Relaxed structures: MgSn7O8

Sheets with different numbers of (001) layers were taken from layered MgSn7O8, stacked as in the bulk. Indices refer to the conventional cell of the ordered crystal (Amm2). Each sheet stands free in vacuum, and its atoms and in-plane lattice relaxed.

MgSn7O8 (Amm2), relaxed in r2SCAN+D3(BJ) (VASP):
{"group": "Amm2", "cell": {"a": 7.614, "b": 7.542, "c": 9.477}, "sites": [["Mg", "2a", 0, 0, 0.1905], ["O", "4c", 0.2512, 0, 0.7377], ["O", "4c", 0.2525, 0, 0.2541], ["O", "4d", 0, 0.2453, 0.7436], ["O", "4e", 0.5, 0.246, 0.7502], ["Sn", "2a", 0, 0, 0.6194], ["Sn", "2b", 0.5, 0, 0.1311], ["Sn", "2b", 0.5, 0, 0.6217], ["Sn", "8f", 0.2483, 0.2443, 0.8665]]}

A sheet of MgSn7O8 (Amm2), 1 layer, relaxed in rev-vdW-DF2 (VASP):
16
Lattice="7.6373 0 0 0 7.6805 0 0 0 15.3491" pbc="T T F"
Sn 1.872 1.959 6.482
Sn 5.766 1.959 6.482
Sn 1.872 5.721 6.482
Sn 5.766 5.721 6.482
O 1.873 0 7.613
O 5.764 0 7.613
O 3.819 1.95 7.63
O 3.819 5.731 7.63
O 0 1.949 7.699
O 1.885 3.84 7.689
O 5.752 3.84 7.689
O 0 5.732 7.699
Mg 3.819 0 8.062
Sn 0 0 8.818
Sn 3.819 3.84 8.822
Sn 0 3.84 8.891

A sheet of MgSn7O8 (Amm2), 1 layer, relaxed in r2SCAN+D3(BJ) (VASP):
16
Lattice="7.5421 0 0 0 7.6021 0 0 0 15.3491" pbc="T T F"
Sn 1.849 1.938 6.489
Sn 5.693 1.938 6.489
Sn 1.849 5.664 6.489
Sn 5.693 5.664 6.489
O 1.844 0 7.611
O 5.698 0 7.611
O 3.771 1.933 7.632
O 3.771 5.669 7.632
O 0 1.928 7.7
O 1.863 3.801 7.686
O 5.68 3.801 7.686
O 0 5.674 7.7
Mg 3.771 0 8.067
Sn 0 0 8.81
Sn 3.771 3.801 8.813
Sn 0 3.801 8.882

A sheet of MgSn7O8 (Amm2), 2 layers, relaxed in rev-vdW-DF2 (VASP):
32
Lattice="7.6251 0 0 0 7.7119 0 0 0 20.1658" pbc="T T F"
Sn 1.88 1.945 6.469
Sn 5.745 1.945 6.469
Sn 1.88 5.767 6.469
Sn 5.745 5.767 6.469
O 1.875 0 7.607
O 5.75 0 7.607
O 3.813 1.944 7.612
O 1.886 3.856 7.647
O 5.739 3.856 7.647
O 3.813 5.767 7.612
O 0 1.945 7.689
O 0 5.767 7.689
Mg 3.813 0 8.145
Sn 0 0 8.795
Sn 0 3.856 8.835
Sn 3.813 3.856 8.778
Sn 1.969 1.94 11.324
Sn 5.656 1.94 11.324
Sn 1.969 5.772 11.324
Sn 5.656 5.772 11.324
O 0 1.955 12.415
O 0 5.757 12.415
O 1.951 0 12.502
O 5.674 0 12.502
O 1.94 3.856 12.467
O 5.685 3.856 12.467
O 3.813 1.951 12.58
O 3.813 5.761 12.58
Mg 0 0 12.859
Sn 0 3.856 13.59
Sn 3.813 0 13.707
Sn 3.813 3.856 13.717

A sheet of MgSn7O8 (Amm2), 2 layers, relaxed in r2SCAN+D3(BJ) (VASP):
32
Lattice="7.5647 0 0 0 7.5855 0 0 0 20.1658" pbc="T T F"
Sn 1.872 1.907 6.511
Sn 5.693 1.907 6.511
Sn 1.872 5.679 6.511
Sn 5.693 5.679 6.511
O 3.782 1.921 7.641
O 3.782 5.665 7.641
O 1.861 0 7.656
O 5.703 0 7.656
O 0 1.91 7.712
O 1.869 3.793 7.687
O 5.695 3.793 7.687
O 0 5.675 7.712
Mg 3.782 0 8.22
Sn 0 0 8.82
Sn 0 3.793 8.848
Sn 3.782 3.793 8.802
Sn 1.961 1.897 11.294
Sn 5.604 1.897 11.294
Sn 1.961 5.688 11.294
Sn 5.604 5.688 11.294
O 0 1.932 12.352
O 1.931 3.793 12.423
O 5.634 3.793 12.423
O 0 5.653 12.352
O 1.934 0 12.496
O 5.631 0 12.496
O 3.782 1.912 12.546
O 3.782 5.673 12.546
Mg 0 0 12.826
Sn 0 3.793 13.526
Sn 3.782 0 13.68
Sn 3.782 3.793 13.67
